Relaxed structures: Fe3Co2Ni

Biaxial strain was applied to Fe3Co2Ni in the (001) plane. Positive strain is tensile. The atoms and the rest of the lattice relaxed, so that the only stress is the imposed one.

Fe3Co2Ni (Cmmm), +1% biaxial strain in the (001) plane, spin-polarized, relaxed in PBE (VASP):
{"group": "Cmmm", "cell": {"a": 3.935, "b": 11.814, "c": 2.969}, "sites": [["Co", "4j", 0, 0.1646, 0.5], ["Fe", "2a", 0, 0, 0], ["Fe", "4i", 0, 0.3319, 0], ["Ni", "2c", 0, 0.5, 0.5]]}

Fe3Co2Ni (Cmmm), +2% biaxial strain in the (001) plane, spin-polarized, relaxed in PBE (VASP):
{"group": "Cmmm", "cell": {"a": 3.973, "b": 11.931, "c": 2.917}, "sites": [["Co", "4j", 0, 0.1648, 0.5], ["Fe", "2a", 0, 0, 0], ["Fe", "4i", 0, 0.3318, 0], ["Ni", "2c", 0, 0.5, 0.5]]}

Fe3Co2Ni (Cmmm), +3% biaxial strain in the (001) plane, spin-polarized, relaxed in PBE (VASP):
{"group": "Cmmm", "cell": {"a": 4.012, "b": 12.048, "c": 2.865}, "sites": [["Co", "4j", 0, 0.1651, 0.5], ["Fe", "2a", 0, 0, 0], ["Fe", "4i", 0, 0.3317, 0], ["Ni", "2c", 0, 0.5, 0.5]]}

Fe3Co2Ni (Cmmm), +3% biaxial strain in the (001) plane, other dimensions held, spin-polarized, relaxed in PBE (VASP):
{"group": "Cmmm", "cell": {"a": 4.012, "b": 12.048, "c": 3.022}, "sites": [["Co", "4j", 0, 0.1646, 0.5], ["Fe", "2a", 0, 0, 0], ["Fe", "4i", 0, 0.3317, 0], ["Ni", "2c", 0, 0.5, 0.5]]}
